AgCu7 (Fm-3m)

The starting structure is a calculated one from the Open Quantum Materials Database.

How was it computed?
Our DFT code relaxed the cell in r2SCAN, with our DFT code's soft PAW datasets, plane waves to 500 eV, Gaussian smearing of 0.1 eV. A copy was also relaxed with PBEsol (our DFT code) and the machine-learned potential PET-OMat-S.

Computing times, on virtual CPUs of a shared AMD EPYC server
Method | k-points | One run
r2SCAN (our DFT code) | 9×9×9 | 30 s on 1 CPU
PBEsol (our DFT code) | 9×9×9 | 16 s on 1 CPU
MS2 (GPAW) | 9×9×9 | not given
HLE17 (VASP) | 9×9×9 | not given
HSE06 (our DFT code) | 7×7×7 | 33 s on 6 CPUs
HSE03+SOC (our DFT code) | 7×7×7 | 2 min on 16 CPUs
PET-OMat-S | n/a | under 1 s on 1 CPU
One run is the wall time to compute the 8-atom cell from scratch, at fixed geometry with those k-points, plus any analysis of its bands, orbitals and charges, which differs between methods.

The resistivity is only the part that phonons cause in a perfect, ordered crystal, by the Boltzmann equation with harmonic phonons and no thermal expansion. In tests, half of 74 compounds measured 1.1 to 2 times r2SCAN's value, or 1.2 to 2.1 times PBEsol's, in part from their defects. A quarter measured more, carbides often several times as much, and a few about a third less than was computed.

What does the calculation predict?
Method | Formation energy (eV/atom) | Volume per atom (Å³) | Resistivity from phonons at 300 K (mean over directions), in μΩ cm | Bulk modulus (GPa)
r2SCAN | 0.070 | 12.24 | 2.23 | n/a
PBEsol | 0.060 | 12.06 | 2.17 | 159
PET-OMat-S | 0.058 | 12.60 | n/a | 133

It has no band gap in r2SCAN, and the states at the Fermi level are mainly Cu s, Cu d and Cu p. It has none in HSE06 or HSE03+SOC either. The tight-binding model GFN1-xTB disagrees on the volume per atom, giving 14.57 Å³.

What is known of its stability?
At 0 K, r2SCAN finds no imaginary vibration in a supercell of 64 atoms. In r2SCAN it is unstable against its elements.

Where are the atoms?
The crystal is cubic (Fm-3m). Its primitive cell in fractional coordinates:
a, b, c = 5.173, 5.173, 5.173 Å; α, β, γ = 60°, 60°, 60°
Cu 0 0 0
Cu 0.5 0 0
Cu 0.5 0 0.5
Cu 0 0.5 0.5
Cu 0 0.5 0
Cu 0.5 0.5 0
Cu 0 0 0.5
Ag 0.5 0.5 0.5